Relaxed structures: Fe5Co2Ni

One point defect at a time was put into Fe5Co2Ni: Fe vacancy (next to 8 Fe); Ni-on-Co antisite. The perfect cell has 32 atoms. Its lattice was held, and the atoms relaxed.

A neutral Fe vacancy (next to 8 Fe) in Fe5Co2Ni (I4/mmm), 32-atom cell, spin-polarized, relaxed in r2SCAN:
{"group": "I4/mmm", "cell": {"a": 8.047, "c": 11.388}, "sites": [["Co", "8f", 0.25, 0.25, 0.25], ["Co", "8h", 0.2492, 0.2492, 0.5], ["Fe", "2b", 0, 0, 0.5], ["Fe", "4d", 0, 0.5, 0.25], ["Fe", "16n", 0, 0.2426, 0.1216], ["Fe", "16n", 0, 0.2512, 0.3745], ["Ni", "4c", 0, 0.5, 0], ["Ni", "4e", 0, 0, 0.2531]]}

A neutral Fe vacancy (next to 8 Fe) in Fe5Co2Ni (I4/mmm), 32-atom cell, spin-polarized, relaxed in PBEsol:
{"group": "I4/mmm", "cell": {"a": 7.938, "c": 11.211}, "sites": [["Co", "8f", 0.25, 0.25, 0.25], ["Co", "8h", 0.2481, 0.2481, 0.5], ["Fe", "2b", 0, 0, 0.5], ["Fe", "4d", 0, 0.5, 0.25], ["Fe", "16n", 0, 0.2411, 0.1211], ["Fe", "16n", 0, 0.2518, 0.3745], ["Ni", "4c", 0, 0.5, 0], ["Ni", "4e", 0, 0, 0.2553]]}

A neutral Ni-on-Co antisite in Fe5Co2Ni (I4/mmm), 32-atom cell, spin-polarized, relaxed in r2SCAN:
{"group": "Fmmm", "cell": {"a": 11.38, "b": 11.38, "c": 11.388}, "sites": [["Co", "4b", 0, 0, 0.5], ["Co", "8e", 0.25, 0.25, 0], ["Co", "8f", 0.25, 0.25, 0.25], ["Co", "8i", 0, 0, 0.2486], ["Fe", "8c", 0, 0.25, 0.25], ["Fe", "8g", 0.2489, 0, 0], ["Fe", "32p", 0.125, 0.1245, 0.3751], ["Fe", "32p", 0.1252, 0.1261, 0.1253], ["Ni", "4a", 0, 0, 0], ["Ni", "8d", 0.25, 0, 0.25], ["Ni", "8h", 0, 0.2484, 0.5]]}

A neutral Ni-on-Co antisite in Fe5Co2Ni (I4/mmm), 32-atom cell, spin-polarized, relaxed in PBEsol:
{"group": "Fmmm", "cell": {"a": 11.211, "b": 11.226, "c": 11.226}, "sites": [["Co", "4a", 0, 0, 0], ["Co", "8c", 0, 0.25, 0.25], ["Co", "8f", 0.25, 0.25, 0.25], ["Co", "8g", 0.2486, 0, 0.5], ["Fe", "8d", 0.25, 0, 0.25], ["Fe", "8h", 0, 0.2492, 0.5], ["Fe", "32p", 0.1249, 0.1249, 0.1246], ["Fe", "32p", 0.1254, 0.1254, 0.374], ["Ni", "4b", 0, 0, 0.5], ["Ni", "8e", 0.25, 0.25, 0], ["Ni", "8i", 0, 0, 0.2498]]}
